Relaxed structures: WMo3N4

A uniaxial stress strained WMo3N4 along [010]. Positive strain is tensile. Indices refer to the conventional cell of the ordered crystal (P2/m). On the hexagonal axes of the simpler crystal in which Mo and W aren't told apart, [010] is of the type <11-20>. The atoms and the rest of the lattice relaxed, so that the only stress is the imposed one.

WMo3N4 (P2/m), +1% uniaxial strain along [010], relaxed in PBE:
{"group": "P2/m", "cell": {"a": 4.933, "b": 2.886, "c": 5.702, "beta": 90.01}, "sites": [["Mo", "1a", 0, 0, 0], ["Mo", "1e", 0.5, 0.5, 0], ["Mo", "1h", 0.5, 0.5, 0.5], ["N", "2m", 0.3325, 0, 0.7495], ["N", "2n", 0.1626, 0.5, 0.2518], ["W", "1c", 0, 0, 0.5]]}

WMo3N4 (P2/m), +2% uniaxial strain along [010], relaxed in PBE:
{"group": "P2/m", "cell": {"a": 4.921, "b": 2.915, "c": 5.689, "beta": 90.01}, "sites": [["Mo", "1a", 0, 0, 0], ["Mo", "1e", 0.5, 0.5, 0], ["Mo", "1h", 0.5, 0.5, 0.5], ["N", "2m", 0.334, 0, 0.2505], ["N", "2n", 0.1609, 0.5, 0.748], ["W", "1c", 0, 0, 0.5]]}

WMo3N4 (P2/m), +3% uniaxial strain along [010], relaxed in PBE:
{"group": "P2/m", "cell": {"a": 4.91, "b": 2.943, "c": 5.677, "beta": 90.02}, "sites": [["Mo", "1a", 0, 0, 0], ["Mo", "1e", 0.5, 0.5, 0], ["Mo", "1h", 0.5, 0.5, 0.5], ["N", "2m", 0.3354, 0, 0.2504], ["N", "2n", 0.1593, 0.5, 0.7478], ["W", "1c", 0, 0, 0.5]]}

WMo3N4 (P2/m), +3% uniaxial strain along [010], other dimensions held, relaxed in PBE:
{"group": "P2/m", "cell": {"a": 4.946, "b": 2.943, "c": 5.715, "beta": 90.03}, "sites": [["Mo", "1a", 0, 0, 0], ["Mo", "1e", 0.5, 0.5, 0], ["Mo", "1h", 0.5, 0.5, 0.5], ["N", "2m", 0.3343, 0, 0.7495], ["N", "2n", 0.1602, 0.5, 0.2523], ["W", "1c", 0, 0, 0.5]]}
